Relaxed structures: Ta2NbC3

In Ta2NbC3, one C atom in 18 (next to 2 Nb and 3 Ta) was replaced by B or O. All runs used one cell of 36 atoms, in which the atoms and the lattice relaxed.

B substituting for C (next to 2 Nb and 3 Ta) in Ta2NbC3 (P-6m2), 1 in 18, relaxed in r2SCAN (VASP):
{"group": "P-62m", "cell": {"a": 6.441, "c": 13.213}, "sites": [["B", "1a", 0, 0, 0], ["C", "2c", "1/3", "2/3", 0], ["C", "2e", 0, 0, 0.3343], ["C", "3g", 0, 0.3329, 0.5], ["C", "4h", "1/3", "2/3", 0.3344], ["C", "6i", 0, 0.334, 0.167], ["Nb", "2e", 0, 0, 0.1679], ["Nb", "4h", "1/3", "2/3", 0.1677], ["Ta", "1b", 0, 0, 0.5], ["Ta", "2d", "1/3", "2/3", 0.5], ["Ta", "3f", 0, 0.3402, 0], ["Ta", "6i", 0, 0.3336, 0.3334]]}

B substituting for C (next to 2 Nb and 3 Ta) in Ta2NbC3 (P-6m2), 1 in 18, relaxed in PBEsol (VASP):
{"group": "P-62m", "cell": {"a": 6.411, "c": 13.128}, "sites": [["B", "1a", 0, 0, 0], ["C", "2c", "1/3", "2/3", 0], ["C", "2e", 0, 0, 0.3342], ["C", "3g", 0, 0.333, 0.5], ["C", "4h", "1/3", "2/3", 0.3342], ["C", "6i", 0, 0.3337, 0.1669], ["Nb", "2e", 0, 0, 0.1684], ["Nb", "4h", "1/3", "2/3", 0.1675], ["Ta", "1b", 0, 0, 0.5], ["Ta", "2d", "1/3", "2/3", 0.5], ["Ta", "3f", 0, 0.3405, 0], ["Ta", "6i", 0, 0.3337, 0.3333]]}

O substituting for C (next to 2 Nb and 3 Ta) in Ta2NbC3 (P-6m2), 1 in 18, relaxed in r2SCAN (VASP):
{"group": "Amm2", "cell": {"a": 13.239, "b": 11.103, "c": 6.412}, "sites": [["C", "2a", 0, 0, 0.3336], ["C", "4c", 0.1634, 0, 0.9995], ["C", "4c", 0.3342, 0, 0.3304], ["C", "4d", 0, 0.1671, 0.8325], ["C", "4e", 0.5, 0.1667, 0.4996], ["C", "8f", 0.1656, 0.1666, 0.4996], ["C", "8f", 0.3343, 0.1654, 0.8341], ["Nb", "4c", 0.3269, 0, 0.9996], ["Nb", "8f", 0.3332, 0.1667, 0.4996], ["O", "2b", 0.5, 0, 0.9996], ["Ta", "2a", 0, 0, 0.9995], ["Ta", "2b", 0.5, 0, 0.3343], ["Ta", "4c", 0.1686, 0, 0.3329], ["Ta", "4d", 0, 0.1666, 0.4996], ["Ta", "4e", 0.5, 0.1674, 0.8321], ["Ta", "8f", 0.1686, 0.1667, 0.8329]]}

O substituting for C (next to 2 Nb and 3 Ta) in Ta2NbC3 (P-6m2), 1 in 18, relaxed in PBEsol (VASP):
{"group": "Amm2", "cell": {"a": 13.146, "b": 11.054, "c": 6.381}, "sites": [["C", "2a", 0, 0, 0.3337], ["C", "4c", 0.164, 0, 0.9996], ["C", "4c", 0.3341, 0, 0.3311], ["C", "4d", 0, 0.1671, 0.8325], ["C", "4e", 0.5, 0.1667, 0.4996], ["C", "8f", 0.1659, 0.1667, 0.4995], ["C", "8f", 0.3341, 0.1658, 0.8338], ["Nb", "4c", 0.328, 0, 0.9996], ["Nb", "8f", 0.3332, 0.1667, 0.4996], ["O", "2b", 0.5, 0, 0.9995], ["Ta", "2a", 0, 0, 0.9996], ["Ta", "2b", 0.5, 0, 0.3328], ["Ta", "4c", 0.1683, 0, 0.3329], ["Ta", "4d", 0, 0.1667, 0.4996], ["Ta", "4e", 0.5, 0.1667, 0.8329], ["Ta", "8f", 0.1683, 0.1667, 0.8329]]}
